Relaxed structures: TiFePt2

In TiFePt2, every Pt atom was replaced by Ni or Pd. Each began in the structure of TiFePt2, and the atoms and the lattice relaxed within its symmetry.

TiFePt2 (I4/mmm), spin-polarized, relaxed in PBEsol (our DFT code):
{"group": "I4/mmm", "cell": {"a": 3.836, "c": 7.621}, "sites": [["Fe", "2b", 0, 0, 0.5], ["Pt", "4d", 0, 0.5, 0.25], ["Ti", "2a", 0, 0, 0]]}

TiFePt2 (I4/mmm), spin-polarized, relaxed in optB86b-vdW (VASP):
{"group": "I4/mmm", "cell": {"a": 3.864, "c": 7.656}, "sites": [["Fe", "2b", 0, 0, 0.5], ["Pt", "4d", 0, 0.5, 0.25], ["Ti", "2a", 0, 0, 0]]}

TiFePt2 (I4/mmm), spin-polarized, relaxed in r2SCAN-L (VASP):
{"group": "I4/mmm", "cell": {"a": 3.899, "c": 7.683}, "sites": [["Fe", "2b", 0, 0, 0.5], ["Pt", "4d", 0, 0.5, 0.25], ["Ti", "2a", 0, 0, 0]]}

TiFePt2 (I4/mmm), spin-polarized, relaxed in HSE06 (our DFT code):
{"group": "I4/mmm", "cell": {"a": 3.917, "c": 7.604}, "sites": [["Fe", "2b", 0, 0, 0.5], ["Pt", "4d", 0, 0.5, 0.25], ["Ti", "2a", 0, 0, 0]]}

TiFePt2 (I4/mmm), spin-polarized, relaxed in HSE12s (our DFT code) (doubtful):
{"group": "I4/mmm", "cell": {"a": 3.938, "c": 7.58}, "sites": [["Fe", "2b", 0, 0, 0.5], ["Pt", "4d", 0, 0.5, 0.25], ["Ti", "2a", 0, 0, 0]]}

TiFePt2 (I4/mmm), spin-polarized, relaxed in WC (SIESTA):
{"group": "I4/mmm", "cell": {"a": 3.858, "c": 7.603}, "sites": [["Fe", "2b", 0, 0, 0.5], ["Pt", "4d", 0, 0.5, 0.25], ["Ti", "2a", 0, 0, 0]]}

TiFeNi2 (I4/mmm), spin-polarized, relaxed in PBEsol (our DFT code):
{"group": "I4/mmm", "cell": {"a": 3.547, "c": 7.314}, "sites": [["Fe", "2b", 0, 0, 0.5], ["Ni", "4d", 0, 0.5, 0.25], ["Ti", "2a", 0, 0, 0]]}

TiFeNi2 (I4/mmm), spin-polarized, relaxed in optB86b-vdW (VASP):
{"group": "I4/mmm", "cell": {"a": 3.567, "c": 7.362}, "sites": [["Fe", "2b", 0, 0, 0.5], ["Ni", "4d", 0, 0.5, 0.25], ["Ti", "2a", 0, 0, 0]]}

TiFeNi2 (I4/mmm), spin-polarized, relaxed in WC (SIESTA):
{"group": "I4/mmm", "cell": {"a": 3.549, "c": 7.294}, "sites": [["Fe", "2b", 0, 0, 0.5], ["Ni", "4d", 0, 0.5, 0.25], ["Ti", "2a", 0, 0, 0]]}

TiFePd2 (I4/mmm), spin-polarized, relaxed in PBEsol (our DFT code):
{"group": "I4/mmm", "cell": {"a": 3.812, "c": 7.63}, "sites": [["Fe", "2b", 0, 0, 0.5], ["Pd", "4d", 0, 0.5, 0.25], ["Ti", "2a", 0, 0, 0]]}

TiFePd2 (I4/mmm), spin-polarized, relaxed in optB86b-vdW (VASP):
{"group": "I4/mmm", "cell": {"a": 3.835, "c": 7.675}, "sites": [["Fe", "2b", 0, 0, 0.5], ["Pd", "4d", 0, 0.5, 0.25], ["Ti", "2a", 0, 0, 0]]}

TiFePd2 (I4/mmm), spin-polarized, relaxed in r2SCAN-L (VASP):
{"group": "I4/mmm", "cell": {"a": 3.868, "c": 7.738}, "sites": [["Fe", "2b", 0, 0, 0.5], ["Pd", "4d", 0, 0.5, 0.25], ["Ti", "2a", 0, 0, 0]]}

TiFePd2 (I4/mmm), spin-polarized, relaxed in HSE06 (our DFT code):
{"group": "I4/mmm", "cell": {"a": 3.91, "c": 7.634}, "sites": [["Fe", "2b", 0, 0, 0.5], ["Pd", "4d", 0, 0.5, 0.25], ["Ti", "2a", 0, 0, 0]]}

TiFePd2 (I4/mmm), spin-polarized, relaxed in WC (SIESTA) (doubtful):
{"group": "I4/mmm", "cell": {"a": 3.823, "c": 7.644}, "sites": [["Fe", "2b", 0, 0, 0.5], ["Pd", "4d", 0, 0.5, 0.25], ["Ti", "2a", 0, 0, 0]]}

TiFeNi2 (I4/mmm), held on the lattice of TiFePt2, spin-polarized, relaxed in r2SCAN (our DFT code) (doubtful):
{"group": "I4/mmm", "cell": {"a": 3.888, "c": 7.645}, "sites": [["Fe", "2b", 0, 0, 0.5], ["Ni", "4d", 0, 0.5, 0.25], ["Ti", "2a", 0, 0, 0]]}

TiFeNi2 (I4/mmm), held on the lattice of TiFePt2, spin-polarized, relaxed in PBEsol (our DFT code) (doubtful):
{"group": "I4/mmm", "cell": {"a": 3.836, "c": 7.621}, "sites": [["Fe", "2b", 0, 0, 0.5], ["Ni", "4d", 0, 0.5, 0.25], ["Ti", "2a", 0, 0, 0]]}

TiFeNi2 (I4/mmm), held on the lattice of TiFePt2, spin-polarized, relaxed in optB86b-vdW (VASP) (doubtful):
{"group": "I4/mmm", "cell": {"a": 3.864, "c": 7.656}, "sites": [["Fe", "2b", 0, 0, 0.5], ["Ni", "4d", 0, 0.5, 0.25], ["Ti", "2a", 0, 0, 0]]}

TiFeNi2 (I4/mmm), held on the lattice of TiFePt2, spin-polarized, relaxed in WC (SIESTA) (doubtful):
{"group": "I4/mmm", "cell": {"a": 3.858, "c": 7.602}, "sites": [["Fe", "2b", 0, 0, 0.5], ["Ni", "4d", 0, 0.5, 0.25], ["Ti", "2a", 0, 0, 0]]}
